Crystal record: Sr2Ca6Ir (Fm-3m)

The starting structure is a calculated one from the Alexandria database (agm005780185).

How was it computed?
Our DFT code relaxed the cell in r2SCAN, with our DFT code's soft PAW datasets, plane waves to 500 eV, Gaussian smearing of 0.1 eV. That geometry also served for the hybrid HSE06 (our DFT code). A copy was also relaxed with PBEsol (our DFT code).

Computing times, on virtual CPUs of a shared AMD EPYC server
Method | k-points | One run
r2SCAN (our DFT code) | 5×5×5 | 43 s on 1 CPU
r2SCAN (VASP) | 5×5×5 | not given
PBEsol (our DFT code) | 5×5×5 | 20 s on 1 CPU
r2SCAN+SOC (our DFT code) | 5×5×5 | 34 s on 2 CPUs
HSE06 (our DFT code) | 5×5×5 | 44 s on 8 CPUs
One run is the wall time to compute the 9-atom cell from scratch, at fixed geometry with those k-points, plus any analysis of its bands, orbitals and charges, which differs between methods.

HSE06 tends to make a metal's bands too wide and its moments too large, so a GGA is often nearer to measurement. The density of states is a broadened average over interpolated bands, and can be 20% or more from the value at the Fermi level itself.

Where are the atoms?
The crystal is cubic (Fm-3m). Its primitive cell in JSON:
{"lattice_angstrom": [[0.0, 5.7206, 5.7206], [5.7206, 0.0, 5.7206], [5.7206, 5.7206, 0.0]], "species": ["Ca", "Ca", "Ca", "Ca", "Ca", "Ca", "Sr", "Sr", "Ir"], "fractional": [[0.7582, 0.2418, 0.2418], [0.2418, 0.7582, 0.7582], [0.2418, 0.7582, 0.2418], [0.7582, 0.2418, 0.7582], [0.2418, 0.2418, 0.7582], [0.7582, 0.7582, 0.2418], [0.25, 0.25, 0.25], [0.75, 0.75, 0.75], [0.0, 0.0, 0.0]]}

What does the calculation predict?
Formation energy (eV/atom): r2SCAN gives −0.152, PBEsol gives −0.126
Volume per atom (Å³): r2SCAN gives 41.60, PBEsol gives 39.38
Bulk modulus (GPa): PBEsol gives 17
Density of states at E_F (states/eV per atom): r2SCAN gives 0.72, HSE06 gives 0.60, PBEsol gives 0.71

It has no band gap in r2SCAN. It has none in HSE06 either. With 7×7×7 k-points in place of 5×5×5, r2SCAN gives a density of states at E_F of 0.89 states/eV per atom.

What is known of its stability?
At 0 K, PBEsol finds no imaginary vibration at the zone centre.